Relaxed structures: NdRh2B2C

Films of NdRh2B2C with (100) faces were cut to different thicknesses. Each has the bulk's composition, and bare surfaces. The in-plane lattice was held at the bulk's, and all atoms relaxed.

NdRh2B2C (I4/mmm), spin-polarized, relaxed in PBEsol (our DFT code):
{"group": "I4/mmm", "cell": {"a": 3.793, "c": 10.244}, "sites": [["B", "4e", 0, 0, 0.3538], ["C", "2b", 0, 0, 0.5], ["Nd", "2a", 0, 0, 0], ["Rh", "4d", 0, 0.5, 0.25]]}

NdRh2B2C (I4/mmm), spin-polarized, relaxed in r2SCAN (VASP):
{"group": "I4/mmm", "cell": {"a": 3.825, "c": 10.394}, "sites": [["B", "4e", 0, 0, 0.3558], ["C", "2b", 0, 0, 0.5], ["Nd", "2a", 0, 0, 0], ["Rh", "4d", 0, 0.5, 0.25]]}

The (100) surface of NdRh2B2C (I4/mmm), 3.8 Å film, spin-polarized, relaxed in PBEsol (our DFT code):
12
Lattice="10.2443 0 0 0 3.7927 0 0 0 14.8962" pbc="T T F"
Rh 2.421 0 6.506
Rh 7.823 0 6.506
C 0 1.896 6.6
B 1.467 1.896 6.726
Nd 5.122 1.896 6.7
B 8.777 1.896 6.726
Nd 0 0 8.196
B 3.655 0 8.17
B 6.59 0 8.17
C 5.122 0 8.296
Rh 2.701 1.896 8.39
Rh 7.543 1.896 8.39

The (100) surface of NdRh2B2C (I4/mmm), 3.8 Å film, spin-polarized, relaxed in r2SCAN (VASP):
12
Lattice="10.3946 0 0 0 3.8255 0 0 0 14.8962" pbc="T T F"
Rh 2.423 0 6.51
Rh 7.971 0 6.51
Nd 5.197 1.913 6.619
C 0 1.913 6.651
B 1.466 1.913 6.772
B 8.928 1.913 6.772
B 3.731 0 8.124
B 6.664 0 8.124
C 5.197 0 8.245
Nd 0 0 8.277
Rh 2.774 1.913 8.386
Rh 7.621 1.913 8.386

The (100) surface of NdRh2B2C (I4/mmm), 5.7 Å film, spin-polarized, relaxed in PBEsol (our DFT code):
18
Lattice="10.2443 0 0 0 3.7927 0 0 0 16.7924" pbc="T T F"
Rh 2.471 0 6.53
Rh 7.774 0 6.53
C 0 1.896 6.503
B 1.457 1.896 6.611
B 8.787 1.896 6.611
Nd 5.122 1.896 6.663
Nd 0 0 8.396
B 3.604 0 8.396
C 5.122 0 8.396
B 6.64 0 8.396
Rh 2.578 1.896 8.396
Rh 7.666 1.896 8.396
Nd 5.122 1.896 10.13
B 1.457 1.896 10.182
B 8.787 1.896 10.182
Rh 2.471 0 10.262
Rh 7.774 0 10.262
C 0 1.896 10.29
